MgSn2Zn4O7 (R3m)

This crystal was derived from MgCd2Zn4O7 (R3m; itself made from ZnO by substitution) by replacing Cd by Sn.

r2SCAN: meta-GGA DFT, gave the structure
MACE-MPA-0: machine-learned potential, relaxed for itself

Computing times, on virtual CPUs of a shared AMD EPYC server
Method | k-points | One run
r2SCAN | 12×12×12 | 4.3 min on 2 CPUs
r2SCAN (second run) | 12×12×12 | 2 min on 2 CPUs
HSE03 | 7×7×7 | 54 s on 12 CPUs
HSE06 | 7×7×7 | 57 s on 12 CPUs
MACE-MPA-0 | n/a | under 1 s on 1 CPU
One run is the wall time to compute the 14-atom cell from scratch, at fixed geometry with those k-points, plus any analysis of its bands, orbitals and charges, which differs between methods.

A machine-learned potential finds that this structure, once disturbed, distorts and gains at least 15 meV per atom.

Property | Method and value
Formation energy (eV/atom) | r2SCAN gives −1.531
Volume per atom (Å³) | r2SCAN gives 13.31, MACE-MPA-0 gives 13.99

It has no band gap in r2SCAN.

At 0 K, MACE-MPA-0 finds a vibration that is very soft or unstable.

data_MgSn2Zn4O7
_symmetry_space_group_name_H-M 'R3m'
_symmetry_Int_Tables_number 160
_cell_length_a 3.249
_cell_length_b 3.249
_cell_length_c 61.158
_cell_angle_alpha 90
_cell_angle_beta 90
_cell_angle_gamma 120
loop_
_atom_site_label
_atom_site_fract_x
_atom_site_fract_y
_atom_site_fract_z
O1 0 0 0.6766
O2 0 0 0.3853
O3 0 0 0.1127
O4 0 0 0.8215
O5 0 0 0.5303
O6 0 0 0.2584
O7 0 0 0.9672
Mg1 0 0 0.7094
Zn1 0 0 0.0001
Zn2 0 0 0.1457
Zn3 0 0 0.8546
Zn4 0 0 0.2911
Sn1 0 0 0.4258
Sn2 0 0 0.5713

Mg has 4 O at 1.96 to 2.01 Å; Zn has 4 O at 1.96 to 2.02 Å; Sn has 4 O at 2.25 to 2.51 Å.